Relaxed structures: Ge9Si

One point defect at a time was put into Ge9Si: Ge vacancy (site 1 of 9); Ge vacancy (site 5 of 9); Ge vacancy (site 6 of 9). The perfect cell has 30 atoms. Its lattice was held, and the atoms relaxed.

Ge9Si (Cm), relaxed in r2SCAN:
{"group": "Cm", "cell": {"a": 6.919, "b": 3.994, "c": 16.458, "beta": 98.06}, "sites": [["Ge", "2a", 0.0498, 0, 0.1494], ["Ge", "2a", 0.099, 0.5, 0.7972], ["Ge", "2a", 0.1495, 0.5, 0.9481], ["Ge", "2a", 0.2009, 0, 0.6027], ["Ge", "2a", 0.3004, 0.5, 0.4013], ["Ge", "2a", 0.3506, 0.5, 0.5518], ["Ge", "2a", 0.4, 0, 0.2001], ["Ge", "2a", 0.4502, 0, 0.3506], ["Ge", "2a", 0.4997, 0.5, 0.9989], ["Si", "2a", 0.2499, 0, 0.7498]]}

A neutral Ge vacancy (site 1 of 9) in Ge9Si (Cm), 30-atom cell, relaxed in r2SCAN:
29
Lattice="5.9916 -3.4593 0 0 6.9185 0 -1.9972 1.1531 16.2952" pbc="T T T"
Ge 3.986 0.078 0.043
Ge 1.926 3.428 0.043
Ge 1.711 -0.988 0.561
Ge 5.869 -1.413 0.778
Ge 4.158 2.542 0.778
Ge 1.874 -1.082 3.145
Ge -0.086 2.338 3.256
Ge 3.923 2.365 3.256
Si 3.894 -2.248 4.015
Si 1.914 1.191 4.016
Si -0.075 4.665 4.016
Ge 3.956 -2.284 6.447
Ge 1.981 1.164 6.444
Ge -0.018 4.621 6.444
Ge -0.019 0.011 7.291
Ge 3.972 0.018 7.306
Ge 1.971 3.469 7.306
Ge 0.06 -0.035 9.775
Ge 4.031 -0.022 9.784
Ge 2.035 3.439 9.784
Ge 0.023 2.269 10.615
Ge 4.038 2.304 10.615
Ge 2.062 -1.19 10.679
Ge 0.071 2.21 13.086
Ge 4.113 2.293 13.086
Ge 2.17 -1.253 13.194
Ge 2.108 1.117 13.885
Ge 0.087 4.534 13.885
Ge 4.174 -2.41 14.211

A neutral Ge vacancy (site 1 of 9) in Ge9Si (Cm), 30-atom cell, relaxed in LDA:
29
Lattice="5.9373 -3.4279 0 0 6.8558 0 -1.9791 1.1426 16.136" pbc="T T T"
Ge 3.953 0.068 0.051
Ge 1.917 3.399 0.051
Ge 1.656 -0.956 0.539
Ge 5.826 -1.456 0.735
Ge 4.174 2.538 0.735
Ge 1.86 -1.074 3.095
Ge -0.084 2.314 3.199
Ge 3.892 2.344 3.199
Si 3.859 -2.228 3.96
Si 1.899 1.18 3.959
Si -0.072 4.621 3.959
Ge 3.921 -2.264 6.378
Ge 1.966 1.155 6.372
Ge -0.017 4.576 6.372
Ge -0.017 0.01 7.213
Ge 3.937 0.018 7.234
Ge 1.953 3.437 7.234
Ge 0.06 -0.035 9.681
Ge 3.992 -0.018 9.696
Ge 2.012 3.408 9.696
Ge 0.017 2.247 10.525
Ge 4 2.29 10.525
Ge 2.042 -1.179 10.588
Ge 0.045 2.18 12.979
Ge 4.072 2.299 12.979
Ge 2.156 -1.245 13.08
Ge 2.087 1.109 13.753
Ge 0.083 4.494 13.753
Ge 4.121 -2.379 14.172

A neutral Ge vacancy (site 5 of 9) in Ge9Si (Cm), 30-atom cell, relaxed in r2SCAN:
29
Lattice="5.9916 -3.4593 0 0 6.9185 0 -1.9972 1.1531 16.2952" pbc="T T T"
Ge 0.018 -0.01 0.032
Ge 4.02 -0.01 0.016
Ge 2.018 3.442 0.016
Ge 2.035 -1.175 0.871
Ge 0.017 2.298 0.875
Ge 4.01 2.295 0.875
Ge 2.106 -1.216 3.37
Ge 0.077 2.253 3.367
Ge 4.079 2.266 3.367
Si 2.069 1.091 4.129
Si 0.09 4.581 4.129
Si 4.126 -2.382 4.242
Ge 1.849 0.935 6.542
Ge 0.115 4.85 6.542
Ge 4.271 -2.466 6.752
Ge 4.061 0.028 7.282
Ge 2.006 3.388 7.282
Ge -0.183 0.106 9.401
Ge 3.906 0.078 9.733
Ge 1.885 3.497 9.733
Ge 1.823 -1.052 10.418
Ge -0.119 2.319 10.527
Ge 3.923 2.403 10.527
Ge 1.931 -1.115 12.934
Ge -0.044 2.308 12.999
Ge 3.971 2.343 12.999
Ge 3.933 -2.271 13.839
Ge 1.959 1.174 13.831
Ge -0.037 4.635 13.831

A neutral Ge vacancy (site 5 of 9) in Ge9Si (Cm), 30-atom cell, relaxed in LDA:
29
Lattice="5.9373 -3.4279 0 0 6.8558 0 -1.9791 1.1426 16.136" pbc="T T T"
Ge 0.016 -0.009 0.038
Ge 3.983 -0.009 0.016
Ge 1.999 3.411 0.016
Ge 2.016 -1.164 0.87
Ge 0.016 2.28 0.876
Ge 3.971 2.273 0.876
Ge 2.088 -1.205 3.352
Ge 0.075 2.233 3.35
Ge 4.041 2.246 3.35
Si 2.048 1.08 4.112
Si 0.088 4.542 4.112
Si 4.087 -2.36 4.222
Ge 1.778 0.906 6.514
Ge 0.104 4.863 6.514
Ge 4.276 -2.469 6.711
Ge 4.015 0.025 7.203
Ge 1.986 3.366 7.203
Ge -0.17 0.098 9.198
Ge 3.872 0.078 9.635
Ge 1.869 3.463 9.635
Ge 1.797 -1.038 10.3
Ge -0.117 2.27 10.404
Ge 3.913 2.394 10.404
Ge 1.914 -1.105 12.794
Ge -0.042 2.281 12.858
Ge 3.941 2.324 12.858
Ge 3.896 -2.249 13.702
Ge 1.945 1.163 13.689
Ge -0.034 4.59 13.689

A neutral Ge vacancy (site 6 of 9) in Ge9Si (Cm), 30-atom cell, relaxed in r2SCAN:
29
Lattice="5.9916 -3.4593 0 0 6.9185 0 -1.9972 1.1531 16.2952" pbc="T T T"
Ge 5.971 -3.448 0.011
Ge 3.993 0.007 0.002
Ge 1.991 3.457 0.002
Ge 1.995 -1.152 0.833
Ge -0.005 2.315 0.852
Ge 3.984 2.306 0.852
Ge 2.026 -1.17 3.329
Ge 0.017 2.3 3.343
Ge 4.008 2.294 3.343
Si 4.036 -2.33 4.135
Si 2.001 1.127 4.109
Si 0.024 4.622 4.109
Ge 2.002 1.104 6.534
Ge 0.046 4.633 6.534
Ge 4.08 -2.356 6.577
Ge 4.039 -0.014 7.313
Ge 2.032 3.427 7.313
Ge 0.073 -0.042 7.584
Ge 3.991 0.038 9.767
Ge 1.963 3.444 9.767
Ge 1.75 -1.01 10.397
Ge -0.056 2.055 10.495
Ge 4.184 2.481 10.495
Ge 1.938 -1.119 12.916
Ge -0.036 2.308 12.974
Ge 3.974 2.336 12.974
Ge 3.954 -2.283 13.819
Ge 1.96 1.163 13.813
Ge -0.027 4.639 13.813

A neutral Ge vacancy (site 6 of 9) in Ge9Si (Cm), 30-atom cell, relaxed in LDA:
29
Lattice="5.9373 -3.4279 0 0 6.8558 0 -1.9791 1.1426 16.136" pbc="T T T"
Ge 1.965 -1.135 0.827
Ge -0.017 2.301 0.848
Ge 3.936 2.292 0.848
Ge 2.038 -1.177 3.305
Ge 0.036 2.268 3.318
Ge 3.991 2.263 3.318
Si 4.026 -2.325 4.139
Si 2.001 1.103 4.083
Si 0.045 4.572 4.083
Ge 2.025 1.04 6.484
Ge 0.112 4.582 6.484
Ge 4.131 -2.385 6.577
Ge 4.066 -0.036 7.256
Ge 2.064 3.352 7.256
Ge 0.163 -0.094 7.67
Ge 3.95 0.065 9.689
Ge 1.919 3.403 9.689
Ge 1.648 -0.951 10.163
Ge -0.108 1.981 10.374
Ge 4.168 2.531 10.374
Ge 1.858 -1.073 12.709
Ge -0.086 2.319 12.826
Ge 3.886 2.343 12.826
Ge 3.853 -2.224 13.654
Ge 1.89 1.175 13.657
Ge -0.073 4.632 13.657
Ge 3.926 -2.267 16.125
Ge 1.971 1.151 16.12
Ge -0.011 4.573 16.12
